Relaxed structures: WMoTeSe3

One point defect at a time was put into WMoTeSe3: Te-on-Mo antisite (next to 5 Se and 1 Te); Mo vacancy (next to 4 Se and 2 Te); O interstitial. The perfect cell has 24 atoms. Its lattice was held, and the atoms relaxed.

WMoTeSe3 (Cm), relaxed in rVV10:
{"group": "Cm", "cell": {"a": 27.667, "b": 3.414, "c": 5.902, "beta": 102.09}, "sites": [["Mo", "2a", 0.0016, 0.5, 0.5059], ["Mo", "2a", 0.0016, 0, 0.9978], ["Se", "2a", 0.0623, 0, 0.3949], ["Se", "2a", 0.0637, 0.5, 0.8962], ["Se", "2a", 0.1893, 0.5, 0.6902], ["Se", "2a", 0.3123, 0, 0.3129], ["Se", "2a", 0.3142, 0.5, 0.8103], ["Se", "2a", 0.4397, 0, 0.7747], ["Te", "2a", 0.1812, 0, 0.1822], ["Te", "2a", 0.4312, 0.5, 0.2656], ["W", "2a", 0.2514, 0, 0.5896], ["W", "2a", 0.2518, 0.5, 0.0797]]}

A neutral Te-on-Mo antisite (next to 5 Se and 1 Te) in WMoTeSe3 (Cm), 24-atom cell, relaxed in rVV10:
24
Lattice="-6.8184 0.0058 -0.0109 3.4042 5.9078 0.0109 1.6778 2.9399 -13.5214" pbc="T T T"
Se 1.646 5.022 -11.767
Te -1.721 4.946 -11.694
Se 0.132 7.783 -11.661
Te 3.175 7.769 -11.544
Se 1.658 2.933 -8.5
Se -0.045 5.883 -8.496
Se -1.768 2.932 -8.442
Se 3.349 5.868 -8.434
W -3.498 1.924 -6.817
W -0.027 1.952 -6.81
W -1.734 4.916 -6.801
W 1.621 4.877 -6.796
Se 1.647 2.92 -5.117
Se -0.056 5.883 -5.117
Te -1.777 2.914 -4.919
Te 3.344 5.874 -4.888
Se -1.49 4.796 -1.974
Se -0.038 2.178 -1.888
Se 1.623 4.896 -1.662
Se -3.39 2.009 -1.619
Te -6.396 0.17 -0.248
Mo 1.645 2.933 -0.029
Mo -1.621 3.05 -0.007
Mo -0.085 5.881 -0.027

A neutral Mo vacancy (next to 4 Se and 2 Te) in WMoTeSe3 (Cm), 24-atom cell, relaxed in rVV10:
23
Lattice="-6.8184 0.0058 -0.0109 3.4042 5.9078 0.0109 1.6778 2.9399 -13.5214" pbc="T T T"
Se 1.707 4.942 -11.967
Se -0.193 7.777 -11.85
Te -1.696 4.768 -11.729
Te 3.395 7.917 -11.69
Se 1.684 2.948 -8.467
Se -0.019 5.899 -8.474
Se -1.743 2.933 -8.424
Se 3.367 5.887 -8.419
W -3.467 1.938 -6.783
W -0.006 1.964 -6.781
W -1.714 4.926 -6.787
W 1.645 4.895 -6.767
Se 1.669 2.935 -5.092
Se -0.04 5.891 -5.093
Te -1.745 2.942 -4.875
Te 3.373 5.882 -4.857
Se 0.043 2.019 -1.798
Se -3.354 1.956 -1.661
Se -1.59 5.017 -1.649
Se 1.66 5.008 -1.606
Mo -6.757 0.058 -0.147
Mo -5.09 2.962 -0.124
Mo -1.656 2.987 -0.115

A neutral O interstitial in WMoTeSe3 (Cm), 24-atom cell, relaxed in rVV10:
25
Lattice="-6.8184 0.0058 -0.0109 3.4042 5.9078 0.0109 1.6778 2.9399 -13.5214" pbc="T T T"
O 3.219 7.829 -12.824
Se 1.543 4.859 -12.13
Se -0.206 7.858 -12.146
Te -1.921 4.876 -11.905
Te 2.816 8.035 -10.623
Se -4.909 2.811 -8.426
Se -3.228 5.752 -8.357
Se 0.192 5.767 -8.446
Se -1.512 2.793 -8.232
W -3.289 1.777 -6.719
W 0.268 1.809 -6.691
W -1.487 4.836 -6.718
W 1.85 4.755 -6.718
Se -4.923 2.819 -5.023
Se 0.172 5.761 -5.026
Te -1.534 2.808 -4.859
Te -3.248 5.753 -4.826
Se 1.549 4.894 -2.103
Se -3.57 1.941 -1.912
Se -0.124 1.914 -1.914
Se -1.854 4.898 -1.918
Mo -1.841 2.928 -0.25
Mo 1.533 3.024 -0.336
Mo -0.1 5.828 -0.341
Mo 3.173 5.824 -0.321
